Relaxed structures: Ba2PrSbO6

Films of Ba2PrSbO6 with (10-10) faces were cut to different thicknesses. Each has the bulk's composition, and bare surfaces. The in-plane lattice was held at the bulk's, and all atoms relaxed.

Ba2PrSbO6 (R-3), spin-polarized, relaxed in PBEsol:
{"group": "R-3", "cell": {"a": 6.054, "c": 14.684}, "sites": [["Ba", "6c", 0, 0, 0.2511], ["O", "18f", 0.0217, 0.4656, 0.2459], ["Pr", "3a", 0, 0, 0], ["Sb", "3b", 0, 0, 0.5]]}

Ba2PrSbO6 (R-3), spin-polarized, relaxed in r2SCAN:
{"group": "R-3", "cell": {"a": 6.078, "c": 14.822}, "sites": [["Ba", "6c", 0, 0, 0.2505], ["O", "18f", 0.0263, 0.4739, 0.2442], ["Pr", "3a", 0, 0, 0], ["Sb", "3b", 0, 0, 0.5]]}

The (10-10) surface of Ba2PrSbO6 (R-3), 3.5 Å film, spin-polarized, relaxed in PBEsol:
20
Lattice="6.0545 0 0 0 14.6838 0 0 0 16.1346" pbc="T T F"
O 4.122 3.009 6.372
O 1.473 6.32 6.597
Pr 2.597 4.674 6.835
O 0.675 0.971 6.949
Ba 3.115 0.518 6.987
Sb 5.777 2.599 7.421
Ba 2.987 8.315 7.358
O 4.307 12.973 7.352
O 3.855 5.852 7.864
O 2.055 10.806 7.869
O 0.972 3.878 8.266
O 5.227 8.832 8.271
Sb 3.304 12.085 8.714
O 4.775 1.71 8.783
Ba 0.04 6.368 8.776
Ba 5.967 14.166 9.148
O 2.353 13.713 9.186
Pr 0.43 10.01 9.299
O 1.554 8.363 9.537
O 4.96 11.675 9.762

The (10-10) surface of Ba2PrSbO6 (R-3), 3.5 Å film, spin-polarized, relaxed in r2SCAN:
20
Lattice="6.0782 0 0 0 14.8206 0 0 0 16.1346" pbc="T T F"
O 4.367 2.866 6.208
O 1.519 6.51 6.416
Pr 2.701 4.839 6.544
Ba 3.097 0.54 6.873
O 0.64 0.964 6.965
O 4.381 13.143 7.294
Sb 5.735 2.51 7.469
Ba 2.949 8.394 7.525
O 3.88 5.898 7.832
O 0.924 3.837 7.858
O 5.237 8.923 8.303
O 2.115 10.984 8.276
Ba 0.09 6.427 8.609
Sb 3.383 12.311 8.665
O 4.736 1.677 8.84
O 2.399 13.857 9.169
Ba 6.02 14.28 9.262
Pr 0.338 9.981 9.591
O 1.52 8.311 9.719
O 4.751 11.955 9.926
